Relaxed structures: AgInSe2

Films of AgInSe2 with (110) faces were cut to different thicknesses. Each has the bulk's composition, and bare surfaces. The in-plane lattice was held at the bulk's, and all atoms relaxed.

The (110) surface of AgInSe2 (I-42d), 6.6 Å film, relaxed in r2SCAN:
12
Lattice="7.3598 0.0339 0 -2.2514 7.0071 0 0 0 17.4124" pbc="T T F"
Se 2.435 0.845 6.185
Se 5.051 4.411 6.544
In -1.929 6.862 7.1
Ag 2.732 3.205 7.172
Se 5.884 0.945 8.613
Ag 2.977 0.527 8.706
In 6.233 3.538 8.706
Se 1.23 4.641 8.8
Ag -1.896 6.936 10.241
In 2.793 3.259 10.312
Se 5.037 4.391 10.869
Se 2.507 0.943 11.227

The (110) surface of AgInSe2 (I-42d), 8.8 Å film, relaxed in r2SCAN:
16
Lattice="7.3598 0.0339 0 -2.2514 7.0071 0 0 0 19.6023" pbc="T T F"
Se 2.389 0.887 6.048
Se 5.064 4.447 6.564
Ag 2.793 3.158 7.153
In -1.851 6.885 7.167
Ag 3.339 0.275 8.391
In 6.211 3.565 8.713
Se 6.019 0.946 8.779
Se 1.275 4.514 8.788
Se 2.339 0.929 10.823
Se 4.955 4.531 10.814
In 2.531 3.548 10.89
Ag 7.019 0.292 11.211
Ag -0.887 3.141 12.449
In 1.829 6.902 12.436
Se 1.384 4.43 13.038
Se 6.069 0.904 13.554

The (110) surface of AgInSe2 (I-42d), 10.9 Å film, relaxed in r2SCAN:
20
Lattice="7.3598 0.0339 0 -2.2514 7.0071 0 0 0 21.7922" pbc="T T F"
Se 2.394 0.844 6.025
Se 5.034 4.395 6.666
Ag 2.739 3.091 7.192
In -1.843 6.848 7.152
Ag 3.334 0.27 8.377
Se 6.01 0.895 8.732
In 6.205 3.503 8.796
Se 1.244 4.509 8.792
Se 2.488 0.958 10.83
Ag 7.346 0.044 10.896
In 2.473 3.579 10.896
Se 4.97 4.378 10.962
In 3.704 0.055 12.996
Se 1.208 4.459 13.001
Se 6.122 1.05 13.06
Ag 5.887 3.788 13.415
Ag 3.02 3.478 14.6
In -1.973 6.668 14.64
Se 2.493 0.892 15.126
Se 5.049 4.503 15.767

The (110) surface of AgInSe2 (I-42d), 13.1 Å film, relaxed in r2SCAN:
24
Lattice="7.3598 0.0339 0 -2.2514 7.0071 0 0 0 23.9821" pbc="T T F"
Se 2.41 0.904 6.058
Se 5.069 4.411 6.63
In -1.821 6.858 7.149
Ag 2.769 3.148 7.241
Ag 3.357 0.255 8.384
Se 6.02 0.903 8.715
In 6.222 3.507 8.765
Se 1.261 4.523 8.873
Se 2.486 0.982 10.839
Ag 0 0.012 10.863
Se 5.008 4.395 10.915
In 2.522 3.598 10.972
In 3.648 0.095 13.01
Se 6.134 0.891 13.067
Ag -1.125 3.516 13.119
Se 1.36 4.485 13.143
Se 2.387 1.02 15.109
In 5.097 7.01 15.217
Se 4.894 4.407 15.267
Ag 2.231 3.759 15.598
Ag 1.643 6.651 16.741
In -0.695 3.354 16.833
Se 6.195 0.907 17.353
Se 1.285 4.407 17.924

The (110) surface of AgInSe2 (I-42d), 13.1 Å film, relaxed in PBE:
24
Lattice="7.4582 0 0 -2.3142 7.0901 0 0 0 23.9821" pbc="T T F"
Se 2.45 0.911 6.053
Se 5.114 4.437 6.579
In -1.895 6.952 7.125
Ag 2.799 3.204 7.162
Ag 3.42 0.197 8.366
Se 6.086 0.885 8.71
In 6.283 3.525 8.743
Se 1.27 4.551 8.824
Se 2.507 0.961 10.824
Ag -0.005 0.015 10.856
Se 5.056 4.43 10.919
In 2.537 3.613 10.96
In 3.694 0.068 13.022
Se 6.213 0.884 13.063
Ag -1.162 3.56 13.126
Se 1.349 4.506 13.158
Se 2.427 1.005 15.158
In 5.126 7.07 15.239
Se 4.929 4.43 15.272
Ag 2.263 3.742 15.617
Ag 1.641 6.749 16.82
In -0.738 3.407 16.857
Se 6.271 0.892 17.403
Se 1.293 4.456 17.929
